Relaxed structures: RbGeVCl6

One point defect at a time was put into RbGeVCl6: Cl interstitial; Ge interstitial; He interstitial. The perfect cell has 27 atoms. Its lattice was held, and the atoms relaxed.

RbGeVCl6 (P312), spin-polarized, relaxed in r2SCAN:
{"group": "P312", "cell": {"a": 6.522, "c": 7.294}, "sites": [["Cl", "6l", 0.3754, 0.0208, 0.6891], ["Ge", "1d", "1/3", "2/3", 0.5], ["Rb", "1a", 0, 0, 0], ["V", "1f", "2/3", "1/3", 0.5]]}

RbGeVCl6 (P312), spin-polarized, relaxed in HSE06:
{"group": "P312", "cell": {"a": 6.648, "c": 7.279}, "sites": [["Cl", "6l", 0.3823, 0.031, 0.6903], ["Ge", "1d", "1/3", "2/3", 0.5], ["Rb", "1a", 0, 0, 0], ["V", "1f", "2/3", "1/3", 0.5]]}

A neutral Cl interstitial in RbGeVCl6 (P312), 27-atom cell, spin-polarized, relaxed in r2SCAN:
{"group": "R3", "cell": {"a": 11.296, "c": 21.881}, "sites": [["Cl", "3a", 0, 0, 0.6887], ["Cl", "9b", 0.0668, 0.5255, 0.4489], ["Cl", "9b", 0.0827, 0.2248, 0.4315], ["Cl", "9b", 0.1044, 0.5427, 0.7753], ["Cl", "9b", 0.1787, 0.4562, 0.912], ["Cl", "9b", 0.1879, 0.4247, 0.5597], ["Cl", "9b", 0.2077, 0.0969, 0.5552], ["Ge", "3a", 0, 0, 0.1781], ["Ge", "3a", 0, 0, 0.4879], ["Ge", "3a", 0, 0, 0.7938], ["Rb", "9b", 0.001, 0.6629, 0.3302], ["V", "9b", 0.0133, 0.3367, 0.1704]]}

A neutral Cl interstitial in RbGeVCl6 (P312), 27-atom cell, spin-polarized, relaxed in PBEsol:
{"group": "R3", "cell": {"a": 11.283, "c": 21.476}, "sites": [["Cl", "3a", 0, 0, 0.3583], ["Cl", "9b", 0.068, 0.5331, 0.1182], ["Cl", "9b", 0.0796, 0.2406, 0.0947], ["Cl", "9b", 0.0972, 0.2173, 0.7774], ["Cl", "9b", 0.1758, 0.4531, 0.5782], ["Cl", "9b", 0.1923, 0.4312, 0.224], ["Cl", "9b", 0.2064, 0.0896, 0.2207], ["Ge", "3a", 0, 0, 0.1519], ["Ge", "3a", 0, 0, 0.4677], ["Ge", "3a", 0, 0, 0.8436], ["Rb", "9b", 0.0036, 0.6833, 0.329], ["V", "9b", 0.0022, 0.3412, 0.5027]]}

A neutral Cl interstitial in RbGeVCl6 (P312), 27-atom cell, spin-polarized, relaxed in HSE06:
{"group": "R3", "cell": {"a": 11.515, "c": 21.838}, "sites": [["Cl", "3a", 0, 0, 0.3563], ["Cl", "9b", 0.0691, 0.5153, 0.113], ["Cl", "9b", 0.0732, 0.2098, 0.0989], ["Cl", "9b", 0.1021, 0.5435, 0.4423], ["Cl", "9b", 0.1762, 0.4585, 0.5759], ["Cl", "9b", 0.1798, 0.4135, 0.2265], ["Cl", "9b", 0.2029, 0.0977, 0.2224], ["Ge", "3a", 0, 0, 0.1585], ["Ge", "3a", 0, 0, 0.4606], ["Ge", "3a", 0, 0, 0.8423], ["Rb", "9b", 0.0048, 0.6705, 0.3307], ["V", "9b", 0.019, 0.3392, 0.8365]]}

A neutral Ge interstitial in RbGeVCl6 (P312), 27-atom cell, spin-polarized, relaxed in r2SCAN:
28
Lattice="-3.2609 -5.648 7.2935 6.5217 0 7.2935 -3.2609 5.648 7.2935" pbc="T T T"
Cl -1.131 -2.032 4.816
Cl -1.427 2.163 5.026
Cl 2.752 -0.179 5.516
Rb 0.002 0.241 7.127
Rb -0.521 -4.025 7.328
Cl -2.482 0.205 9.232
Cl 4.15 0.001 9.28
Cl 1.358 2.059 9.319
Cl -2.349 3.765 9.263
Cl 0.499 -1.941 9.949
Cl -2.12 -4.127 10.059
V -3.355 1.912 10.646
V 3.28 1.858 10.745
Ge -3.337 -1.929 10.921
Ge 0.121 3.811 10.975
Ge 2.847 -2.042 11.059
V -0.134 -3.845 11.403
Cl -4.579 0.214 11.842
Cl 2.418 0.036 12.187
Cl -1.447 1.83 12.212
Cl 2.106 3.427 12.201
Cl 1.841 -3.308 12.838
Cl -1.477 -2.494 12.867
Rb 0.125 -0.283 14.425
Ge 2.293 4.303 15.204
Cl 1.372 2.285 16.041
Cl 1.258 -2.238 16.66
Cl -2.062 0.334 17.187

A neutral Ge interstitial in RbGeVCl6 (P312), 27-atom cell, spin-polarized, relaxed in PBEsol:
28
Lattice="-3.257 -5.6413 7.1587 6.514 0 7.1587 -3.257 5.6413 7.1587" pbc="T T T"
Cl -1.173 -2.068 4.712
Cl -1.433 2.159 4.925
Cl 2.78 -0.128 5.408
Rb 0.022 0.264 6.97
Rb -0.485 -3.981 7.205
Cl 4.069 0.019 9.117
Cl -2.435 0.214 9.107
Cl -2.359 3.733 9.113
Cl 1.331 2.033 9.207
Cl 0.492 -1.963 9.717
Cl -2.087 -4.149 9.861
V -3.337 1.914 10.462
V 3.26 1.855 10.58
Ge -3.304 -1.931 10.681
Ge 2.866 -2.017 10.801
Ge 0.09 3.811 10.756
V -0.113 -3.839 11.153
Cl -4.466 0.196 11.662
Cl 2.44 0.057 11.98
Cl -1.455 1.918 11.996
Cl 2.101 3.395 12.015
Cl 1.807 -3.291 12.565
Cl -1.474 -2.479 12.565
Rb 0.124 -0.297 14.123
Ge 2.24 4.26 14.929
Cl 1.391 2.222 15.838
Cl 1.172 -2.243 16.364
Cl -2.065 0.336 16.855

A neutral He interstitial in RbGeVCl6 (P312), 27-atom cell, spin-polarized, relaxed in r2SCAN:
{"group": "R32", "cell": {"a": 11.296, "c": 21.881}, "sites": [["Cl", "18f", 0.0887, 0.221, 0.9365], ["Cl", "18f", 0.0896, 0.2231, 0.2697], ["Cl", "18f", 0.0922, 0.2229, 0.6049], ["Ge", "3a", 0, 0, 0], ["Ge", "6c", 0, 0, 0.3323], ["He", "3b", 0, 0, 0.5], ["Rb", "9e", 0, 0.6665, 0.5], ["V", "9d", 0, 0.3326, 0]]}

A neutral He interstitial in RbGeVCl6 (P312), 27-atom cell, spin-polarized, relaxed in PBEsol:
{"group": "R32", "cell": {"a": 11.283, "c": 21.476}, "sites": [["Cl", "18f", 0.0874, 0.2232, 0.9362], ["Cl", "18f", 0.089, 0.226, 0.2694], ["Cl", "18f", 0.0917, 0.2252, 0.605], ["Ge", "3a", 0, 0, 0], ["Ge", "6c", 0, 0, 0.332], ["He", "3b", 0, 0, 0.5], ["Rb", "9e", 0, 0.6661, 0.5], ["V", "9d", 0, 0.3327, 0]]}
